Relaxed structures: BiInTe3

Sheets with different numbers of layers were taken from layered BiInTe3, stacked as in the bulk. Each sheet stands free in vacuum, and its atoms and in-plane lattice relaxed.

BiInTe3 (P21/m), relaxed in HSE06+D3 (VASP):
{"group": "P2_1/m", "cell": {"a": 8.7, "b": 4.379, "c": 10.994, "beta": 107.33}, "sites": [["Bi", "2e", 0.1798, 0.25, 0.6322], ["In", "2e", 0.4563, 0.25, 0.1231], ["Te", "2e", 0.079, 0.25, 0.3607], ["Te", "2e", 0.2759, 0.75, 0.9868], ["Te", "2e", 0.4348, 0.75, 0.6196]]}

BiInTe3 (P21/m), relaxed in rVV10 (our DFT code):
{"group": "P2_1/m", "cell": {"a": 8.589, "b": 4.464, "c": 10.968, "beta": 107.1}, "sites": [["Bi", "2e", 0.186, 0.25, 0.6354], ["In", "2e", 0.442, 0.25, 0.1195], ["Te", "2e", 0.0794, 0.25, 0.3553], ["Te", "2e", 0.2608, 0.75, 0.9758], ["Te", "2e", 0.4484, 0.75, 0.6171]]}

BiInTe3 (P21/m), relaxed in r2SCAN+D3(BJ) (our DFT code):
{"group": "P2_1/m", "cell": {"a": 8.66, "b": 4.389, "c": 10.894, "beta": 106.84}, "sites": [["Bi", "2e", 0.1794, 0.25, 0.6353], ["In", "2e", 0.4533, 0.25, 0.1223], ["Te", "2e", 0.0828, 0.25, 0.3603], ["Te", "2e", 0.2723, 0.75, 0.9858], ["Te", "2e", 0.4358, 0.75, 0.6187]]}

A sheet of BiInTe3 (P21/m), 1 layer, relaxed in HSE06+D3 (VASP):
10
Lattice="4.3812 0 0 0 11.6499 0 0 0 18.2043" pbc="T T F"
Te 1.095 6.601 6.572
Te 3.286 3.149 7.448
Te 3.286 10.819 7.512
In 1.095 9.02 7.784
Bi 3.286 5.714 8.682
Bi 1.095 2.23 9.522
In 3.286 10.574 10.42
Te 1.095 8.774 10.692
Te 1.095 4.794 10.756
Te 3.286 1.342 11.632

A sheet of BiInTe3 (P21/m), 1 layer, relaxed in rVV10 (our DFT code):
10
Lattice="4.453 0 0 0 11.6543 0 0 0 18.2043" pbc="T T F"
Te 1.113 6.598 6.474
Te 3.34 3.121 7.418
Te 3.34 10.916 7.521
In 1.113 9.061 7.718
Bi 3.34 5.756 8.668
Bi 1.113 2.19 9.536
In 3.34 10.54 10.487
Te 1.113 8.685 10.684
Te 1.113 4.826 10.786
Te 3.34 1.349 11.73

A sheet of BiInTe3 (P21/m), 1 layer, relaxed in r2SCAN+D3(BJ) (our DFT code):
10
Lattice="4.3886 0 0 0 11.6359 0 0 0 18.2043" pbc="T T F"
Te 1.097 6.603 6.559
Te 3.291 3.17 7.438
Te 3.291 10.827 7.515
In 1.097 9.02 7.78
Bi 3.291 5.732 8.704
Bi 1.097 2.202 9.501
In 3.291 10.55 10.424
Te 1.097 8.743 10.689
Te 1.097 4.765 10.766
Te 3.291 1.331 11.645

A sheet of BiInTe3 (P21/m), 1 layer, relaxed in PBEsol+D3 (SIESTA):
10
Lattice="4.3516 0 0 0 11.3918 0 0 0 18.2043" pbc="T T F"
Te 1.088 6.442 6.519
Te 3.264 3.067 7.43
Te 3.264 10.7 7.546
In 1.088 8.861 7.759
Bi 3.264 5.663 8.71
Bi 1.088 2.105 9.494
In 3.264 10.298 10.445
Te 1.088 8.459 10.658
Te 1.088 4.7 10.775
Te 3.264 1.325 11.685

A sheet of BiInTe3 (P21/m), 2 layers, relaxed in HSE06+D3 (VASP):
20
Lattice="4.3803 0 0 0 11.7334 0 0 0 26.069" pbc="T T F"
Te 1.095 6.694 6.633
Te 3.285 3.238 7.457
Te 3.285 10.891 7.572
In 1.095 9.1 7.871
Bi 3.285 5.784 8.723
Bi 1.095 2.294 9.527
In 3.285 10.669 10.48
Te 1.095 4.849 10.791
Te 1.095 8.873 10.788
Te 3.285 1.389 11.617
Te 1.095 2.879 14.452
Te 3.285 7.129 15.281
Te 3.285 11.152 15.278
In 1.095 5.333 15.589
Bi 3.285 1.974 16.542
Bi 1.095 10.218 17.346
In 3.285 6.902 18.198
Te 1.095 5.111 18.497
Te 1.095 1.03 18.612
Te 3.285 9.308 19.436

A sheet of BiInTe3 (P21/m), 2 layers, relaxed in rVV10 (our DFT code):
20
Lattice="4.4588 0 0 0 11.7232 0 0 0 26.069" pbc="T T F"
Te 1.115 6.663 6.606
Te 3.344 3.171 7.473
Te 3.344 10.927 7.703
In 1.115 9.086 7.928
Bi 3.344 5.787 8.764
Bi 1.115 2.203 9.574
In 3.344 10.54 10.678
Te 1.115 4.835 10.87
Te 1.115 8.684 10.92
Te 3.344 1.358 11.76
Te 1.115 2.906 14.309
Te 3.344 7.304 15.149
Te 3.344 11.153 15.199
In 1.115 5.448 15.391
Bi 3.344 2.062 16.495
Bi 1.115 10.201 17.305
In 3.344 6.902 18.141
Te 1.115 5.061 18.366
Te 1.115 1.093 18.596
Te 3.344 9.325 19.463

A sheet of BiInTe3 (P21/m), 2 layers, relaxed in r2SCAN+D3(BJ) (our DFT code):
20
Lattice="4.3884 0 0 0 11.7015 0 0 0 26.069" pbc="T T F"
Te 1.097 6.675 6.658
Te 3.291 3.23 7.474
Te 3.291 10.863 7.641
In 1.097 9.066 7.929
Bi 3.291 5.773 8.774
Bi 1.097 2.236 9.53
In 3.291 10.594 10.554
Te 1.097 4.792 10.829
Te 1.097 8.789 10.854
Te 3.291 1.364 11.657
Te 1.097 2.892 14.412
Te 3.291 7.169 15.215
Te 3.291 11.166 15.24
In 1.097 5.364 15.515
Bi 3.291 2.02 16.539
Bi 1.097 10.185 17.295
In 3.291 6.892 18.14
Te 1.097 5.095 18.428
Te 1.097 1.027 18.595
Te 3.291 9.283 19.411

A sheet of BiInTe3 (P21/m), 2 layers, relaxed in PBEsol+D3 (SIESTA):
20
Lattice="4.3627 0 0 0 11.4738 0 0 0 26.069" pbc="T T F"
Te 1.091 6.568 6.846
Te 3.272 3.192 7.626
Te 3.272 10.746 7.931
In 1.091 8.933 8.187
Bi 3.272 5.743 8.99
Bi 1.091 2.158 9.653
In 3.272 10.334 10.845
Te 1.091 4.736 11.021
Te 1.091 8.497 11.113
Te 3.272 1.401 11.821
Te 1.091 2.773 14.248
Te 3.272 7.15 14.956
Te 3.272 10.911 15.048
In 1.091 5.313 15.224
Bi 3.272 2.016 16.416
Bi 1.091 9.904 17.079
In 3.272 6.715 17.882
Te 1.091 4.901 18.138
Te 1.091 0.981 18.443
Te 3.272 9.08 19.223
